Relaxed structures: Al3B3As4Sb2

The amount of Zn in Al3B3As4Sb2 was varied, by putting it in place of one Al atom (site 3 of 3) in cells of 48 and 24 atoms. In each cell the atoms and the lattice relaxed.

Al3B3As4Sb2 (P3m1), relaxed in vdW-DF2 (VASP):
{"group": "P3m1", "cell": {"a": 3.938, "c": 19.52}, "sites": [["Al", "1b", "1/3", "2/3", 0.667], ["Al", "1c", "2/3", "1/3", 0.3214], ["Al", "1c", "2/3", "1/3", 0.8428], ["As", "1a", 0, 0, 0.8902], ["As", "1b", "1/3", "2/3", 0.5374], ["As", "1c", "2/3", "1/3", 0.1924], ["As", "1c", "2/3", "1/3", 0.7143], ["B", "1a", 0, 0, 0.0002], ["B", "1a", 0, 0, 0.5032], ["B", "1b", "1/3", "2/3", 0.1582], ["Sb", "1a", 0, 0, 0.3837], ["Sb", "1b", "1/3", "2/3", 0.0391]]}

Zn substituting for Al (site 3 of 3) in Al3B3As4Sb2 (P3m1), 8.33% Zn, relaxed in PBEsol (VASP):
{"group": "P3m1", "cell": {"a": 7.54, "c": 19.206}, "sites": [["Al", "1a", 0, 0, 0.3168], ["Al", "1b", "1/3", "2/3", 0.6678], ["Al", "3d", 0.0008, 0.5004, 0.3166], ["Al", "3d", 0.0048, 0.5024, 0.8443], ["Al", "3d", 0.3316, 0.1658, 0.6669], ["As", "1a", 0, 0, 0.1891], ["As", "1a", 0, 0, 0.7153], ["As", "1b", "1/3", "2/3", 0.5381], ["As", "1c", "2/3", "1/3", 0.8919], ["As", "3d", 0.0003, 0.5002, 0.189], ["As", "3d", 0.1633, 0.3266, 0.8924], ["As", "3d", 0.3347, 0.1674, 0.5375], ["As", "3d", 0.5005, 0.0009, 0.7166], ["B", "1b", "1/3", "2/3", 0.1567], ["B", "1c", "2/3", "1/3", 0.0001], ["B", "1c", "2/3", "1/3", 0.5048], ["B", "3d", 0.1667, 0.3333, 0.506], ["B", "3d", 0.1668, 0.3337, 0.9999], ["B", "3d", 0.3336, 0.1668, 0.157], ["Sb", "1b", "1/3", "2/3", 0.0384], ["Sb", "1c", "2/3", "1/3", 0.3859], ["Sb", "3d", 0.1667, 0.3334, 0.387], ["Sb", "3d", 0.333, 0.1665, 0.0385], ["Zn", "1a", 0, 0, 0.8401]]}

Zn substituting for Al (site 3 of 3) in Al3B3As4Sb2 (P3m1), 8.33% Zn, relaxed in vdW-DF2 (VASP):
{"group": "P3m1", "cell": {"a": 7.849, "c": 19.606}, "sites": [["Al", "1a", 0, 0, 0.3195], ["Al", "1b", "1/3", "2/3", 0.6692], ["Al", "3d", 0.0003, 0.5002, 0.3192], ["Al", "3d", 0.0035, 0.5018, 0.8445], ["Al", "3d", 0.3321, 0.1661, 0.6682], ["As", "1a", 0, 0, 0.1913], ["As", "1a", 0, 0, 0.7126], ["As", "1b", "1/3", "2/3", 0.5387], ["As", "1c", "2/3", "1/3", 0.8903], ["As", "3d", 0.0001, 0.5, 0.1913], ["As", "3d", 0.1654, 0.3308, 0.8911], ["As", "3d", 0.3353, 0.1676, 0.5382], ["As", "3d", 0.5004, 0.0007, 0.7155], ["B", "1b", "1/3", "2/3", 0.1572], ["B", "1c", "2/3", "1/3", 0.5034], ["B", "1c", "2/3", "1/3", 0.9993], ["B", "3d", 0.1668, 0.3336, 0.5045], ["B", "3d", 0.1673, 0.3346, 0.9991], ["B", "3d", 0.3336, 0.1668, 0.1569], ["Sb", "1b", "1/3", "2/3", 0.0391], ["Sb", "1c", "2/3", "1/3", 0.384], ["Sb", "3d", 0.1668, 0.3335, 0.3849], ["Sb", "3d", 0.3331, 0.1665, 0.0384], ["Zn", "1a", 0, 0, 0.8406]]}

Zn substituting for Al (site 3 of 3) in Al3B3As4Sb2 (P3m1), 8.33% Zn, relaxed in r2SCAN (VASP):
{"group": "P3m1", "cell": {"a": 7.588, "c": 19.172}, "sites": [["Al", "1a", 0, 0, 0.318], ["Al", "1b", "1/3", "2/3", 0.6686], ["Al", "3d", 0.0005, 0.5002, 0.3177], ["Al", "3d", 0.0041, 0.502, 0.844], ["Al", "3d", 0.3316, 0.1658, 0.6678], ["As", "1a", 0, 0, 0.1904], ["As", "1a", 0, 0, 0.7144], ["As", "1b", "1/3", "2/3", 0.5388], ["As", "1c", "2/3", "1/3", 0.8907], ["As", "3d", 0.0002, 0.5001, 0.1903], ["As", "3d", 0.1643, 0.3285, 0.8912], ["As", "3d", 0.3348, 0.1674, 0.5383], ["As", "3d", 0.5004, 0.0008, 0.716], ["B", "1b", "1/3", "2/3", 0.157], ["B", "1c", "2/3", "1/3", 0.5046], ["B", "1c", "2/3", "1/3", 0.9995], ["B", "3d", 0.1667, 0.3334, 0.5056], ["B", "3d", 0.167, 0.334, 0.9992], ["B", "3d", 0.3336, 0.1668, 0.1571], ["Sb", "1b", "1/3", "2/3", 0.0383], ["Sb", "1c", "2/3", "1/3", 0.3852], ["Sb", "3d", 0.1667, 0.3335, 0.3861], ["Sb", "3d", 0.333, 0.1665, 0.0381], ["Zn", "1a", 0, 0, 0.8403]]}

Zn substituting for Al (site 3 of 3) in Al3B3As4Sb2 (P3m1), 16.7% Zn, spin-polarized, relaxed in PBEsol (VASP):
24
Lattice="3.7448 0 0 -1.8724 3.2431 0 0 0 38.6679" pbc="T T T"
B 0 0 0.012
Sb 0 2.162 0.752
B 0 2.162 3.031
As 1.872 1.081 3.641
Al 1.872 1.081 6.095
Sb 0 0 7.487
B 0 0 9.784
As 0 2.162 10.409
Al 0 2.162 12.917
As 1.872 1.081 13.86
Zn 1.872 1.081 16.263
As 0 0 17.283
B 0 0 19.313
Sb 0 2.162 20.075
B 0 2.162 22.36
As 1.872 1.081 22.976
Al 1.872 1.081 25.436
Sb 0 0 26.84
B 0 0 29.129
As 0 2.162 29.732
Al 0 2.162 32.21
As 1.872 1.081 33.188
Al 1.872 1.081 35.622
As 0 0 36.598

Zn substituting for Al (site 3 of 3) in Al3B3As4Sb2 (P3m1), 16.7% Zn, spin-polarized, relaxed in vdW-DF2 (VASP):
24
Lattice="3.917 0 0 -1.9585 3.3922 0 0 0 39.3494" pbc="T T T"
Sb 0 2.261 0.735
B 0 2.261 3.061
As 1.959 1.131 3.727
Al 1.959 1.131 6.245
Sb 0 0 7.541
B 0 0 9.902
As 0 2.261 10.563
Al 0 2.261 13.135
As 1.959 1.131 14.03
Zn 1.959 1.131 16.539
As 0 0 17.625
B 0 0 19.695
Sb 0 2.261 20.493
B 0 2.261 22.827
As 1.959 1.131 23.492
Al 1.959 1.131 26.004
Sb 0 0 27.27
B 0 0 29.605
As 0 2.261 30.268
Al 0 2.261 32.801
As 1.959 1.131 33.734
Al 1.959 1.131 36.242
As 0 0 37.174
B 0 0 39.321

Zn substituting for Al (site 3 of 3) in Al3B3As4Sb2 (P3m1), 16.7% Zn, spin-polarized, relaxed in r2SCAN (VASP):
24
Lattice="3.7823 0 0 -1.8911 3.2756 0 0 0 38.4519" pbc="T T T"
Sb 0 2.184 0.736
B 0 2.184 3.017
As 1.891 1.092 3.647
Al 1.891 1.092 6.098
Sb 0 0 7.408
B 0 0 9.711
As 0 2.184 10.351
Al 0 2.184 12.856
As 1.891 1.092 13.755
Zn 1.891 1.092 16.171
As 0 0 17.185
B 0 0 19.214
Sb 0 2.184 19.979
B 0 2.184 22.265
As 1.891 1.092 22.911
Al 1.891 1.092 25.358
Sb 0 0 26.655
B 0 0 28.94
As 0 2.184 29.566
Al 0 2.184 32.033
As 1.891 1.092 32.975
Al 1.891 1.092 35.411
As 0 0 36.352
B 0 0 38.444
